Crystal record: NaMgAlS3 (C2/c)

This crystal was modelled from NaMgBO3 (C2/c) by replacing B by Al, then replacing O by S.

Method
r2SCAN: meta-GGA DFT (our DFT code), gave the structure
mBJ: DFT with a model potential (VASP), at the r2SCAN geometry
PBEsol: plane-wave DFT (our DFT code), relaxed for itself

Computing times, on virtual CPUs of a shared Intel Xeon (Granite Rapids) server
Method | k-points | One run
r2SCAN (our DFT code) | 5×5×5 | 2.1 min on 1 CPU
r2SCAN (VASP) | 5×5×5 | not given
PBEsol (our DFT code) | 5×5×5 | 80 s on 1 CPU
mBJ (VASP) | 5×5×5 | not given
One run is the wall time to compute the 12-atom cell from scratch, at fixed geometry with those k-points, plus any analysis of its bands, orbitals and charges, which differs between methods.

A machine-learned potential finds that this structure, once disturbed, distorts and gains at least 81 meV per atom. The formation energy's elemental references include the S8 molecule.

Structure
data_NaMgAlS3
_symmetry_space_group_name_H-M 'C2/c'
_symmetry_Int_Tables_number 15
_cell_length_a 6.744
_cell_length_b 12.394
_cell_length_c 6.881
_cell_angle_alpha 90
_cell_angle_beta 118.48
_cell_angle_gamma 90
loop_
_atom_site_label
_atom_site_fract_x
_atom_site_fract_y
_atom_site_fract_z
Al1 0 0.3305 0.25
S1 0.2191 0.4037 0.1404
S2 0 0.1537 0.25
Na1 0 0.7161 0.25
Mg1 0 0 0

Na has 4 S at 2.80 to 2.86 Å; Mg has 6 S at 2.57 to 2.77 Å; Al has 3 S at 2.15 to 2.19 Å.

Stability
At 0 K, PBEsol finds it unstable, with imaginary vibration at the zone centre (down to 166i cm⁻¹).

Properties
Property | r2SCAN | mBJ | PBEsol
Band gap (eV) | 2.86 | 3.44 | 2.01
Formation energy (eV/atom) | −1.276 | n/a | −1.077
Volume per atom (Å³) | 21.07 | n/a | 20.48
Harmonic-mean electron mass (m_e) | n/a | n/a | 0.250
Highest TO phonon at Γ (cm⁻¹) | n/a | n/a | 540

In r2SCAN the valence edge is mainly S p.